Relaxed structures from a DFT study of a vacancy on O's site in BeO (P63mc); neutral

They can include metastable forms, forms that only their symmetry keeps from distorting, and reference structures, such as a clean host or a free molecule. Many lattices were held, and may come from another functional.

A supercell with the defect (36 Be and 35 O atoms), relaxed in r2SCAN:
71
Lattice="8.0785 0 0 4.0393 6.9962 0 0 0 8.7474" pbc="T T T"
Be 2.692 1.555 0.003
Be 5.39 1.555 0.003
Be 8.08 1.553 0.039
Be 4.041 3.885 0
Be 6.733 3.882 0.003
Be 9.427 3.882 0.003
Be 5.384 6.219 0.003
Be 8.08 6.218 0
Be 10.776 6.219 0.003
O 2.688 1.554 1.654
O 5.394 1.554 1.653
O 4.041 3.885 1.654
O 6.737 3.88 1.654
O 9.424 3.88 1.653
O 5.384 6.223 1.653
O 8.08 6.217 1.654
O 10.777 6.223 1.654
Be 1.314 0.796 2.17
Be 4.038 0.776 2.189
Be 6.761 0.796 2.17
Be 2.689 3.109 2.187
Be 5.387 3.109 2.187
Be 8.077 3.075 2.171
Be 4.038 5.446 2.187
Be 6.733 5.444 2.189
Be 9.421 5.444 2.189
O 1.343 0.78 3.829
O 4.037 0.779 3.84
O 6.732 0.78 3.829
O 2.691 3.111 3.84
O 5.384 3.111 3.84
O 8.077 3.108 3.829
O 4.038 5.443 3.84
O 6.73 5.443 3.84
O 9.423 5.443 3.84
Be 2.693 1.554 4.37
Be 5.388 1.554 4.37
Be 8.08 1.553 4.355
Be 4.041 3.885 4.374
Be 6.734 3.884 4.37
Be 9.426 3.884 4.37
Be 5.386 6.219 4.37
Be 8.08 6.218 4.376
Be 10.774 6.219 4.37
O 2.693 1.552 6.026
O 5.389 1.552 6.027
O 8.08 1.553 6.021
O 4.041 3.885 6.027
O 6.736 3.884 6.026
O 9.425 3.884 6.027
O 5.387 6.22 6.027
O 8.08 6.217 6.028
O 10.773 6.22 6.026
Be 1.34 0.781 6.561
Be 4.038 0.779 6.561
Be 6.735 0.781 6.561
Be 2.691 3.11 6.56
Be 5.385 3.11 6.56
Be 8.077 3.105 6.561
Be 4.038 5.443 6.56
Be 6.73 5.443 6.561
Be 9.424 5.443 6.561
O 1.339 0.782 8.223
O 4.037 0.78 8.215
O 6.736 0.782 8.223
O 2.691 3.111 8.213
O 5.384 3.111 8.213
O 8.077 3.104 8.223
O 4.038 5.443 8.213
O 6.73 5.443 8.216
O 9.424 5.443 8.216

A supercell with the defect (96 Be and 95 O atoms), relaxed in r2SCAN:
191
Lattice="10.7714 0 0 5.3857 9.3283 0 0 0 13.1211" pbc="T T T"
Be 2.689 1.557 0.004
Be 5.385 1.555 0.001
Be 8.082 1.557 0.003
Be 10.771 1.554 0.041
Be 4.039 3.887 0.001
Be 6.732 3.887 0.001
Be 9.425 3.883 0.004
Be 12.118 3.882 0.004
Be 5.386 6.219 0.001
Be 8.078 6.219 0.001
Be 10.771 6.218 0.001
Be 13.464 6.219 0.001
Be 6.728 8.553 0.004
Be 9.424 8.551 0.001
Be 12.119 8.551 0.001
Be 14.814 8.553 0.004
O 2.683 1.556 1.653
O 5.385 1.554 1.654
O 8.088 1.556 1.653
O 4.038 3.886 1.653
O 6.733 3.886 1.653
O 9.429 3.879 1.654
O 12.114 3.878 1.653
O 5.386 6.22 1.653
O 8.079 6.219 1.654
O 10.771 6.218 1.653
O 13.464 6.219 1.654
O 6.727 8.559 1.654
O 9.424 8.551 1.653
O 12.118 8.551 1.653
O 14.816 8.558 1.653
Be 1.313 0.797 2.17
Be 4.036 0.776 2.188
Be 6.736 0.776 2.188
Be 9.458 0.796 2.17
Be 2.689 3.108 2.187
Be 5.386 3.109 2.187
Be 8.083 3.108 2.187
Be 10.771 3.071 2.17
Be 4.039 5.442 2.187
Be 6.733 5.442 2.187
Be 9.428 5.439 2.188
Be 12.115 5.439 2.188
Be 5.386 7.778 2.187
Be 8.078 7.777 2.188
Be 10.771 7.774 2.187
Be 13.465 7.778 2.188
O 1.344 0.779 3.828
O 4.039 0.778 3.839
O 6.733 0.778 3.839
O 9.428 0.779 3.828
O 2.694 3.11 3.839
O 5.386 3.11 3.84
O 8.078 3.11 3.839
O 10.771 3.107 3.828
O 4.04 5.442 3.84
O 6.732 5.442 3.84
O 9.425 5.441 3.839
O 12.118 5.441 3.839
O 5.386 7.773 3.839
O 8.078 7.774 3.839
O 10.772 7.774 3.84
O 13.465 7.774 3.839
Be 2.691 1.555 4.369
Be 5.385 1.555 4.373
Be 8.08 1.555 4.369
Be 10.771 1.554 4.355
Be 4.039 3.887 4.374
Be 6.732 3.887 4.374
Be 9.425 3.885 4.369
Be 12.117 3.885 4.369
Be 5.385 6.219 4.374
Be 8.078 6.219 4.373
Be 10.771 6.218 4.374
Be 13.464 6.218 4.373
Be 6.731 8.552 4.369
Be 9.424 8.551 4.374
Be 12.118 8.551 4.374
Be 14.811 8.552 4.369
O 2.692 1.554 6.023
O 5.385 1.554 6.026
O 8.079 1.554 6.023
O 10.771 1.554 6.019
O 4.039 3.886 6.027
O 6.732 3.886 6.027
O 9.426 3.886 6.023
O 12.117 3.886 6.023
O 5.385 6.219 6.027
O 8.078 6.219 6.026
O 10.771 6.219 6.026
O 13.464 6.219 6.026
O 6.732 8.552 6.023
O 9.425 8.551 6.026
O 12.117 8.551 6.027
O 14.81 8.552 6.023
Be 1.345 0.779 6.557
Be 4.039 0.778 6.56
Be 6.733 0.778 6.56
Be 9.427 0.779 6.557
Be 2.692 3.109 6.559
Be 5.386 3.11 6.561
Be 8.08 3.109 6.559
Be 10.772 3.108 6.557
Be 4.039 5.442 6.561
Be 6.732 5.442 6.561
Be 9.425 5.441 6.56
Be 12.118 5.441 6.56
Be 5.386 7.775 6.559
Be 8.078 7.774 6.56
Be 10.772 7.774 6.561
Be 13.465 7.774 6.56
O 1.346 0.778 8.212
O 4.039 0.778 8.214
O 6.733 0.778 8.214
O 9.426 0.778 8.212
O 2.692 3.109 8.213
O 5.386 3.11 8.214
O 8.079 3.109 8.213
O 10.772 3.109 8.212
O 4.039 5.442 8.214
O 6.732 5.442 8.214
O 9.425 5.441 8.214
O 12.118 5.441 8.214
O 5.386 7.775 8.213
O 8.078 7.774 8.214
O 10.772 7.774 8.214
O 13.465 7.774 8.214
Be 2.691 1.554 8.748
Be 5.385 1.554 8.748
Be 8.079 1.554 8.748
Be 10.771 1.554 8.746
Be 4.039 3.886 8.747
Be 6.732 3.886 8.747
Be 9.425 3.886 8.748
Be 12.117 3.886 8.748
Be 5.385 6.219 8.747
Be 8.078 6.219 8.748
Be 10.771 6.218 8.748
Be 13.464 6.219 8.748
Be 6.732 8.552 8.748
Be 9.424 8.551 8.748
Be 12.118 8.551 8.748
Be 14.811 8.552 8.748
O 2.691 1.554 10.403
O 5.385 1.554 10.401
O 8.08 1.554 10.403
O 10.771 1.554 10.401
O 4.039 3.886 10.4
O 6.732 3.886 10.401
O 9.426 3.885 10.403
O 12.116 3.885 10.403
O 5.385 6.219 10.401
O 8.079 6.219 10.401
O 10.771 6.218 10.401
O 13.464 6.219 10.401
O 6.731 8.553 10.403
O 9.424 8.551 10.401
O 12.118 8.551 10.401
O 14.811 8.553 10.403
Be 1.343 0.78 10.938
Be 4.039 0.778 10.936
Be 6.733 0.778 10.936
Be 9.429 0.78 10.938
Be 2.693 3.11 10.936
Be 5.386 3.11 10.935
Be 8.079 3.11 10.936
Be 10.772 3.105 10.938
Be 4.039 5.442 10.935
Be 6.732 5.442 10.935
Be 9.426 5.441 10.936
Be 12.118 5.441 10.936
Be 5.386 7.774 10.936
Be 8.078 7.774 10.936
Be 10.772 7.774 10.935
Be 13.465 7.774 10.936
O 1.34 0.781 12.598
O 4.038 0.778 12.589
O 6.734 0.778 12.589
O 9.432 0.781 12.598
O 2.693 3.11 12.588
O 5.386 3.11 12.588
O 8.079 3.11 12.588
O 10.772 3.102 12.599
O 4.04 5.442 12.588
O 6.732 5.442 12.588
O 9.426 5.44 12.589
O 12.118 5.44 12.589
O 5.386 7.774 12.588
O 8.077 7.775 12.589
O 10.772 7.774 12.588
O 13.466 7.775 12.589

A supercell with the defect (36 Be and 35 O atoms), relaxed in HSE06 with r2SCAN's correction to the forces for the k-mesh:
71
Lattice="8.0527 0 0 4.0263 6.9738 0 0 0 8.7199" pbc="T T T"
Be 8.054 1.549 0.043
Be 2.682 1.551 0.003
Be 5.373 1.551 0.003
Be 4.028 3.873 0.001
Be 6.711 3.87 0.003
Be 9.396 3.87 0.003
Be 5.366 6.199 0.003
Be 8.054 6.198 0
Be 10.741 6.199 0.003
O 2.679 1.549 1.648
O 5.377 1.549 1.648
O 4.028 3.873 1.648
O 6.715 3.866 1.648
O 9.393 3.867 1.648
O 5.366 6.203 1.648
O 8.054 6.197 1.648
O 10.743 6.203 1.648
Be 1.309 0.795 2.163
Be 4.025 0.773 2.182
Be 6.741 0.794 2.163
Be 2.68 3.099 2.181
Be 5.37 3.099 2.181
Be 8.051 3.064 2.163
Be 4.025 5.428 2.181
Be 6.711 5.427 2.182
Be 9.391 5.426 2.182
O 1.338 0.778 3.816
O 4.024 0.777 3.827
O 6.711 0.778 3.816
O 2.683 3.101 3.828
O 5.366 3.101 3.828
O 8.051 3.098 3.816
O 4.025 5.425 3.828
O 6.709 5.426 3.827
O 9.393 5.426 3.827
Be 8.054 1.548 4.342
Be 2.684 1.549 4.357
Be 5.371 1.549 4.357
Be 4.028 3.873 4.36
Be 6.713 3.872 4.357
Be 9.395 3.872 4.357
Be 5.369 6.199 4.357
Be 8.054 6.198 4.362
Be 10.739 6.199 4.357
O 2.684 1.547 6.007
O 5.372 1.547 6.007
O 8.054 1.548 6.001
O 4.028 3.873 6.008
O 6.714 3.872 6.007
O 9.395 3.872 6.007
O 5.37 6.2 6.007
O 8.054 6.197 6.009
O 10.739 6.2 6.007
Be 1.336 0.779 6.541
Be 4.025 0.776 6.541
Be 6.714 0.779 6.541
Be 2.682 3.1 6.54
Be 5.368 3.1 6.54
Be 8.051 3.095 6.541
Be 4.025 5.426 6.54
Be 6.709 5.425 6.541
Be 9.394 5.425 6.541
O 1.334 0.78 8.198
O 4.024 0.778 8.19
O 6.715 0.78 8.198
O 2.682 3.101 8.187
O 5.366 3.101 8.187
O 8.051 3.093 8.198
O 4.024 5.425 8.187
O 6.708 5.425 8.19
O 9.394 5.425 8.19

A supercell with the defect (36 Be and 35 O atoms), relaxed in PBEsol with r2SCAN's correction to the forces for the k-mesh:
71
Lattice="8.0834 0 0 4.0417 7.0004 0 0 0 8.7516" pbc="T T T"
Be 2.693 1.557 0.003
Be 5.393 1.556 0.003
Be 8.085 1.554 0.05
Be 4.043 3.888 0.001
Be 6.737 3.884 0.003
Be 9.432 3.884 0.003
Be 5.387 6.223 0.003
Be 8.085 6.221 0
Be 10.782 6.223 0.003
O 2.689 1.555 1.654
O 5.398 1.555 1.654
O 4.043 3.888 1.654
O 6.741 3.881 1.654
O 9.429 3.881 1.654
O 5.387 6.227 1.654
O 8.085 6.221 1.654
O 10.783 6.227 1.654
Be 1.309 0.8 2.169
Be 4.04 0.776 2.191
Be 6.771 0.8 2.169
Be 2.69 3.111 2.189
Be 5.39 3.111 2.189
Be 8.082 3.071 2.169
Be 4.04 5.449 2.189
Be 6.737 5.448 2.191
Be 9.427 5.447 2.19
O 1.343 0.781 3.829
O 4.04 0.78 3.841
O 6.737 0.781 3.829
O 2.693 3.113 3.842
O 5.387 3.113 3.842
O 8.082 3.11 3.829
O 4.04 5.446 3.842
O 6.734 5.446 3.841
O 9.429 5.446 3.841
Be 2.694 1.554 4.372
Be 5.392 1.554 4.372
Be 8.085 1.554 4.358
Be 4.043 3.888 4.376
Be 6.739 3.886 4.372
Be 9.431 3.886 4.372
Be 5.389 6.223 4.372
Be 8.085 6.221 4.378
Be 10.78 6.223 4.372
O 2.694 1.553 6.029
O 5.393 1.553 6.029
O 8.085 1.554 6.023
O 4.044 3.888 6.029
O 6.74 3.886 6.029
O 9.43 3.886 6.029
O 5.391 6.224 6.029
O 8.085 6.221 6.031
O 10.78 6.224 6.029
Be 1.34 0.782 6.566
Be 4.04 0.78 6.565
Be 6.74 0.782 6.566
Be 2.692 3.112 6.563
Be 5.388 3.112 6.563
Be 8.082 3.106 6.566
Be 4.04 5.447 6.563
Be 6.734 5.446 6.565
Be 9.429 5.446 6.565
O 1.338 0.784 8.228
O 4.04 0.781 8.219
O 6.741 0.783 8.229
O 2.693 3.113 8.217
O 5.387 3.113 8.216
O 8.082 3.105 8.228
O 4.04 5.446 8.217
O 6.733 5.446 8.219
O 9.43 5.446 8.219
